Relaxed structures: PtAl2

In PtAl2, a fraction x of the Pt atoms was replaced by Ni. Every composition used one cell of 12 atoms with 4 of these sites, and the atoms and the lattice relaxed.

NiPt3Al8 (Pm-3m), relaxed in BEEF-vdW (VASP):
{"group": "Pm-3m", "cell": {"a": 5.895}, "sites": [["Al", "8g", 0.2421, 0.2421, 0.2421], ["Ni", "1a", 0, 0, 0], ["Pt", "3c", 0, 0.5, 0.5]]}

NiPt3Al8 (Pm-3m), relaxed in HISS (our DFT code):
{"group": "Pm-3m", "cell": {"a": 5.828}, "sites": [["Al", "8g", 0.2424, 0.2424, 0.2424], ["Ni", "1a", 0, 0, 0], ["Pt", "3c", 0, 0.5, 0.5]]}

NiPtAl4 (P4/mmm), relaxed in LDA (VASP):
{"group": "P4/mmm", "cell": {"a": 4.028, "c": 5.797}, "sites": [["Al", "4i", 0, 0.5, 0.2346], ["Ni", "1a", 0, 0, 0], ["Pt", "1d", 0.5, 0.5, 0.5]]}

NiPtAl4 (P4/mmm), relaxed in BEEF-vdW (VASP):
{"group": "P4/mmm", "cell": {"a": 4.095, "c": 5.907}, "sites": [["Al", "4i", 0, 0.5, 0.2344], ["Ni", "1a", 0, 0, 0], ["Pt", "1d", 0.5, 0.5, 0.5]]}

NiPtAl4 (P4/mmm), relaxed in r2SCAN+rVV10 (our DFT code):
{"group": "P4/mmm", "cell": {"a": 4.056, "c": 5.822}, "sites": [["Al", "4i", 0, 0.5, 0.2349], ["Ni", "1a", 0, 0, 0], ["Pt", "1d", 0.5, 0.5, 0.5]]}

NiPtAl4 (P4/mmm), relaxed in HSE06 (our DFT code):
{"group": "P4/mmm", "cell": {"a": 4.067, "c": 5.827}, "sites": [["Al", "4i", 0, 0.5, 0.2353], ["Ni", "1a", 0, 0, 0], ["Pt", "1d", 0.5, 0.5, 0.5]]}

NiPtAl4 (P4/mmm), relaxed in HISS (our DFT code):
{"group": "P4/mmm", "cell": {"a": 4.054, "c": 5.819}, "sites": [["Al", "4i", 0, 0.5, 0.2349], ["Ni", "1a", 0, 0, 0], ["Pt", "1d", 0.5, 0.5, 0.5]]}

Ni3PtAl8 (Pm-3m), relaxed in PBEsol (our DFT code):
{"group": "Pm-3m", "cell": {"a": 5.702}, "sites": [["Al", "8g", 0.2426, 0.2426, 0.2426], ["Ni", "3d", 0, 0, 0.5], ["Pt", "1b", 0.5, 0.5, 0.5]]}

Ni3PtAl8 (Pm-3m), relaxed in BEEF-vdW (VASP):
{"group": "Pm-3m", "cell": {"a": 5.764}, "sites": [["Al", "8g", 0.2424, 0.2424, 0.2424], ["Ni", "3d", 0, 0, 0.5], ["Pt", "1b", 0.5, 0.5, 0.5]]}

Ni3PtAl8 (Pm-3m), relaxed in HSE06 (our DFT code):
{"group": "Pm-3m", "cell": {"a": 5.709}, "sites": [["Al", "8g", 0.2424, 0.2424, 0.2424], ["Ni", "3d", 0, 0, 0.5], ["Pt", "1b", 0.5, 0.5, 0.5]]}

Ni3PtAl8 (Pm-3m), relaxed in HISS (our DFT code):
{"group": "Pm-3m", "cell": {"a": 5.694}, "sites": [["Al", "8g", 0.2422, 0.2422, 0.2422], ["Ni", "3d", 0, 0, 0.5], ["Pt", "1b", 0.5, 0.5, 0.5]]}

NiAl2 (Fm-3m), relaxed in BEEF-vdW (VASP):
{"group": "Fm-3m", "cell": {"a": 5.694}, "sites": [["Al", "8c", 0.25, 0.25, 0.25], ["Ni", "4a", 0, 0, 0]]}
